Crystal record: Ca2Hg3Sn (R-3m)

Ca2Hg3Sn was derived from Ca2Hg3Ge (R-3m; itself made from Ca2Pd3Ge by substitution) by replacing Ge by Sn.

How was it computed?
VASP relaxed the cell in PBE, with PBE PAW potentials (Ca_sv, Sn_d, Hg), a 500 eV cutoff, Gaussian smearing of 0.1 eV. A copy was also relaxed with the machine-learned potential SevenNet-0.

Computing times, on virtual CPUs of a shared server
Method | k-points | One run
PBE (VASP) | 7×7×7 | 4.3 min on 1 CPU
r2SCAN (VASP) | 7×7×7 | 6.6 min on 2 CPUs
SevenNet-0 | n/a | under 1 s on 1 CPU
One run is the wall time to compute the 6-atom cell from scratch, at fixed geometry with those k-points, plus any analysis of its bands, orbitals and charges, which differs between methods.

A machine-learned potential finds that this structure, once disturbed, distorts and gains at least 21 meV per atom. The density of states is a broadened average over interpolated bands, and can be 20% or more from the value at the Fermi level itself. A review of the runs doubts the density of states from PBE (VASP), PBE+D3(BJ) (CP2K) and r2SCAN (VASP), as the k-mesh, or the interpolation on it, may be too coarse.

Where are the atoms?
data_Ca2Hg3Sn
_symmetry_space_group_name_H-M 'R-3m'
_symmetry_Int_Tables_number 166
_cell_length_a 5.939
_cell_length_b 5.939
_cell_length_c 15.973
_cell_angle_alpha 90
_cell_angle_beta 90
_cell_angle_gamma 120
loop_
_atom_site_label
_atom_site_fract_x
_atom_site_fract_y
_atom_site_fract_z
Ca1 0 0 0.1199
Sn1 0 0 0.5
Hg1 0 0.5 0

What does the calculation predict?
Property | PBE | SevenNet-0
Formation energy (eV/atom) | −0.346 | −0.398
Volume per atom (Å³) | 27.11 | 27.37
Bulk modulus (GPa) | n/a | 38
Density of states at E_F (states/eV per atom) | 0.49 | n/a
Highest phonon at Γ (cm⁻¹) | n/a | 106

It has no band gap in PBE. Local-orbital PBE+D3(BJ) in the program CP2K disagrees on the highest TO phonon at Γ, giving 165 cm⁻¹.

What is known of its stability?
At 0 K, local-orbital PBE+D3(BJ) in the program CP2K finds it unstable, with imaginary vibration at the zone centre (down to 39i cm⁻¹).